Relaxed structures: Sr2CaSbBr2Cl

In Sr2CaSbBr2Cl, every Sr atom was replaced by Ba or Pb. Each began in the structure of Sr2CaSbBr2Cl, and the atoms and the lattice relaxed within its symmetry.

Sr2CaSbBr2Cl (P4/mmm), relaxed in optB88-vdW (VASP):
{"group": "P4/mmm", "cell": {"a": 6.274, "c": 6.212}, "sites": [["Br", "2f", 0, 0.5, 0], ["Ca", "1a", 0, 0, 0], ["Cl", "1d", 0.5, 0.5, 0.5], ["Sb", "1b", 0, 0, 0.5], ["Sr", "2e", 0, 0.5, 0.5]]}

Sr2CaSbBr2Cl (P4/mmm), relaxed in r2SCAN+SOC (our DFT code):
{"group": "P4/mmm", "cell": {"a": 6.306, "c": 6.232}, "sites": [["Br", "2f", 0, 0.5, 0], ["Ca", "1a", 0, 0, 0], ["Cl", "1d", 0.5, 0.5, 0.5], ["Sb", "1b", 0, 0, 0.5], ["Sr", "2e", 0, 0.5, 0.5]]}

Sr2CaSbBr2Cl (P4/mmm), relaxed in MS1 (VASP):
{"group": "P4/mmm", "cell": {"a": 6.349, "c": 6.288}, "sites": [["Br", "2f", 0, 0.5, 0], ["Ca", "1a", 0, 0, 0], ["Cl", "1d", 0.5, 0.5, 0.5], ["Sb", "1b", 0, 0, 0.5], ["Sr", "2e", 0, 0.5, 0.5]]}

Sr2CaSbBr2Cl (P4/mmm), relaxed in HSE06 (our DFT code):
{"group": "P4/mmm", "cell": {"a": 6.322, "c": 6.242}, "sites": [["Br", "2f", 0, 0.5, 0], ["Ca", "1a", 0, 0, 0], ["Cl", "1d", 0.5, 0.5, 0.5], ["Sb", "1b", 0, 0, 0.5], ["Sr", "2e", 0, 0.5, 0.5]]}

Sr2CaSbBr2Cl (P4/mmm), relaxed in HISS (our DFT code):
{"group": "P4/mmm", "cell": {"a": 6.311, "c": 6.232}, "sites": [["Br", "2f", 0, 0.5, 0], ["Ca", "1a", 0, 0, 0], ["Cl", "1d", 0.5, 0.5, 0.5], ["Sb", "1b", 0, 0, 0.5], ["Sr", "2e", 0, 0.5, 0.5]]}

Sr2CaSbBr2Cl (P4/mmm), relaxed in rev-vdW-DF2 (CP2K):
{"group": "P4/mmm", "cell": {"a": 6.302, "c": 6.243}, "sites": [["Br", "2f", 0, 0.5, 0], ["Ca", "1a", 0, 0, 0], ["Cl", "1d", 0.5, 0.5, 0.5], ["Sb", "1b", 0, 0, 0.5], ["Sr", "2e", 0, 0.5, 0.5]]}

Ba2CaSbBr2Cl (P4/mmm), unstable to distortion according to a learned potential, relaxed in PBEsol (our DFT code):
{"group": "P4/mmm", "cell": {"a": 6.538, "c": 6.319}, "sites": [["Ba", "2e", 0, 0.5, 0.5], ["Br", "2f", 0, 0.5, 0], ["Ca", "1a", 0, 0, 0], ["Cl", "1d", 0.5, 0.5, 0.5], ["Sb", "1b", 0, 0, 0.5]]}

Ba2CaSbBr2Cl (P4/mmm), unstable to distortion according to a learned potential, relaxed in optB88-vdW (VASP):
{"group": "P4/mmm", "cell": {"a": 6.584, "c": 6.382}, "sites": [["Ba", "2e", 0, 0.5, 0.5], ["Br", "2f", 0, 0.5, 0], ["Ca", "1a", 0, 0, 0], ["Cl", "1d", 0.5, 0.5, 0.5], ["Sb", "1b", 0, 0, 0.5]]}

Ba2CaSbBr2Cl (P4/mmm), unstable to distortion according to a learned potential, relaxed in r2SCAN+SOC (our DFT code):
{"group": "P4/mmm", "cell": {"a": 6.634, "c": 6.408}, "sites": [["Ba", "2e", 0, 0.5, 0.5], ["Br", "2f", 0, 0.5, 0], ["Ca", "1a", 0, 0, 0], ["Cl", "1d", 0.5, 0.5, 0.5], ["Sb", "1b", 0, 0, 0.5]]}

Ba2CaSbBr2Cl (P4/mmm), unstable to distortion according to a learned potential, relaxed in MS1 (VASP):
{"group": "P4/mmm", "cell": {"a": 6.657, "c": 6.449}, "sites": [["Ba", "2e", 0, 0.5, 0.5], ["Br", "2f", 0, 0.5, 0], ["Ca", "1a", 0, 0, 0], ["Cl", "1d", 0.5, 0.5, 0.5], ["Sb", "1b", 0, 0, 0.5]]}

Ba2CaSbBr2Cl (P4/mmm), unstable to distortion according to a learned potential, relaxed in HSE06 (our DFT code):
{"group": "P4/mmm", "cell": {"a": 6.649, "c": 6.402}, "sites": [["Ba", "2e", 0, 0.5, 0.5], ["Br", "2f", 0, 0.5, 0], ["Ca", "1a", 0, 0, 0], ["Cl", "1d", 0.5, 0.5, 0.5], ["Sb", "1b", 0, 0, 0.5]]}

Ba2CaSbBr2Cl (P4/mmm), unstable to distortion according to a learned potential, relaxed in HISS (our DFT code):
{"group": "P4/mmm", "cell": {"a": 6.639, "c": 6.395}, "sites": [["Ba", "2e", 0, 0.5, 0.5], ["Br", "2f", 0, 0.5, 0], ["Ca", "1a", 0, 0, 0], ["Cl", "1d", 0.5, 0.5, 0.5], ["Sb", "1b", 0, 0, 0.5]]}

Ba2CaSbBr2Cl (P4/mmm), unstable to distortion according to a learned potential, relaxed in rev-vdW-DF2 (CP2K):
{"group": "P4/mmm", "cell": {"a": 6.646, "c": 6.441}, "sites": [["Ba", "2e", 0, 0.5, 0.5], ["Br", "2f", 0, 0.5, 0], ["Ca", "1a", 0, 0, 0], ["Cl", "1d", 0.5, 0.5, 0.5], ["Sb", "1b", 0, 0, 0.5]]}

Pb2CaSbBr2Cl (P4/mmm), relaxed in PBEsol (our DFT code):
{"group": "P4/mmm", "cell": {"a": 6.071, "c": 6.245}, "sites": [["Br", "2f", 0, 0.5, 0], ["Ca", "1a", 0, 0, 0], ["Cl", "1d", 0.5, 0.5, 0.5], ["Pb", "2e", 0, 0.5, 0.5], ["Sb", "1b", 0, 0, 0.5]]}

Pb2CaSbBr2Cl (P4/mmm), relaxed in optB88-vdW (VASP):
{"group": "P4/mmm", "cell": {"a": 6.139, "c": 6.311}, "sites": [["Br", "2f", 0, 0.5, 0], ["Ca", "1a", 0, 0, 0], ["Cl", "1d", 0.5, 0.5, 0.5], ["Pb", "2e", 0, 0.5, 0.5], ["Sb", "1b", 0, 0, 0.5]]}

Pb2CaSbBr2Cl (P4/mmm), relaxed in r2SCAN+SOC (our DFT code):
{"group": "P4/mmm", "cell": {"a": 6.12, "c": 6.373}, "sites": [["Br", "2f", 0, 0.5, 0], ["Ca", "1a", 0, 0, 0], ["Cl", "1d", 0.5, 0.5, 0.5], ["Pb", "2e", 0, 0.5, 0.5], ["Sb", "1b", 0, 0, 0.5]]}

Pb2CaSbBr2Cl (P4/mmm), relaxed in MS1 (VASP):
{"group": "P4/mmm", "cell": {"a": 6.134, "c": 6.386}, "sites": [["Br", "2f", 0, 0.5, 0], ["Ca", "1a", 0, 0, 0], ["Cl", "1d", 0.5, 0.5, 0.5], ["Pb", "2e", 0, 0.5, 0.5], ["Sb", "1b", 0, 0, 0.5]]}

Pb2CaSbBr2Cl (P4/mmm), relaxed in HSE06 (our DFT code):
{"group": "P4/mmm", "cell": {"a": 6.176, "c": 6.309}, "sites": [["Br", "2f", 0, 0.5, 0], ["Ca", "1a", 0, 0, 0], ["Cl", "1d", 0.5, 0.5, 0.5], ["Pb", "2e", 0, 0.5, 0.5], ["Sb", "1b", 0, 0, 0.5]]}

Pb2CaSbBr2Cl (P4/mmm), relaxed in HISS (our DFT code):
{"group": "P4/mmm", "cell": {"a": 6.155, "c": 6.292}, "sites": [["Br", "2f", 0, 0.5, 0], ["Ca", "1a", 0, 0, 0], ["Cl", "1d", 0.5, 0.5, 0.5], ["Pb", "2e", 0, 0.5, 0.5], ["Sb", "1b", 0, 0, 0.5]]}

Pb2CaSbBr2Cl (P4/mmm), relaxed in rev-vdW-DF2 (CP2K):
{"group": "P4/mmm", "cell": {"a": 6.21, "c": 6.368}, "sites": [["Br", "2f", 0, 0.5, 0], ["Ca", "1a", 0, 0, 0], ["Cl", "1d", 0.5, 0.5, 0.5], ["Pb", "2e", 0, 0.5, 0.5], ["Sb", "1b", 0, 0, 0.5]]}

Ba2CaSbBr2Cl (P4/mmm), held on the lattice of Sr2CaSbBr2Cl, relaxed in r2SCAN (our DFT code):
{"group": "P4/mmm", "cell": {"a": 6.306, "c": 6.232}, "sites": [["Ba", "2e", 0, 0.5, 0.5], ["Br", "2f", 0, 0.5, 0], ["Ca", "1a", 0, 0, 0], ["Cl", "1d", 0.5, 0.5, 0.5], ["Sb", "1b", 0, 0, 0.5]]}

Ba2CaSbBr2Cl (P4/mmm), held on the lattice of Sr2CaSbBr2Cl, relaxed in PBEsol (our DFT code):
{"group": "P4/mmm", "cell": {"a": 6.228, "c": 6.156}, "sites": [["Ba", "2e", 0, 0.5, 0.5], ["Br", "2f", 0, 0.5, 0], ["Ca", "1a", 0, 0, 0], ["Cl", "1d", 0.5, 0.5, 0.5], ["Sb", "1b", 0, 0, 0.5]]}

Ba2CaSbBr2Cl (P4/mmm), held on the lattice of Sr2CaSbBr2Cl, relaxed in optB88-vdW (VASP):
{"group": "P4/mmm", "cell": {"a": 6.274, "c": 6.212}, "sites": [["Ba", "2e", 0, 0.5, 0.5], ["Br", "2f", 0, 0.5, 0], ["Ca", "1a", 0, 0, 0], ["Cl", "1d", 0.5, 0.5, 0.5], ["Sb", "1b", 0, 0, 0.5]]}

Ba2CaSbBr2Cl (P4/mmm), held on the lattice of Sr2CaSbBr2Cl, relaxed in MS1 (VASP):
{"group": "P4/mmm", "cell": {"a": 6.349, "c": 6.288}, "sites": [["Ba", "2e", 0, 0.5, 0.5], ["Br", "2f", 0, 0.5, 0], ["Ca", "1a", 0, 0, 0], ["Cl", "1d", 0.5, 0.5, 0.5], ["Sb", "1b", 0, 0, 0.5]]}

Ba2CaSbBr2Cl (P4/mmm), held on the lattice of Sr2CaSbBr2Cl, relaxed in HSE06 (our DFT code):
{"group": "P4/mmm", "cell": {"a": 6.322, "c": 6.242}, "sites": [["Ba", "2e", 0, 0.5, 0.5], ["Br", "2f", 0, 0.5, 0], ["Ca", "1a", 0, 0, 0], ["Cl", "1d", 0.5, 0.5, 0.5], ["Sb", "1b", 0, 0, 0.5]]}

Ba2CaSbBr2Cl (P4/mmm), held on the lattice of Sr2CaSbBr2Cl, relaxed in HISS (our DFT code):
{"group": "P4/mmm", "cell": {"a": 6.311, "c": 6.232}, "sites": [["Ba", "2e", 0, 0.5, 0.5], ["Br", "2f", 0, 0.5, 0], ["Ca", "1a", 0, 0, 0], ["Cl", "1d", 0.5, 0.5, 0.5], ["Sb", "1b", 0, 0, 0.5]]}

Ba2CaSbBr2Cl (P4/mmm), held on the lattice of Sr2CaSbBr2Cl, relaxed in rev-vdW-DF2 (CP2K):
{"group": "P4/mmm", "cell": {"a": 6.302, "c": 6.244}, "sites": [["Ba", "2e", 0, 0.5, 0.5], ["Br", "2f", 0, 0.5, 0], ["Ca", "1a", 0, 0, 0], ["Cl", "1d", 0.5, 0.5, 0.5], ["Sb", "1b", 0, 0, 0.5]]}
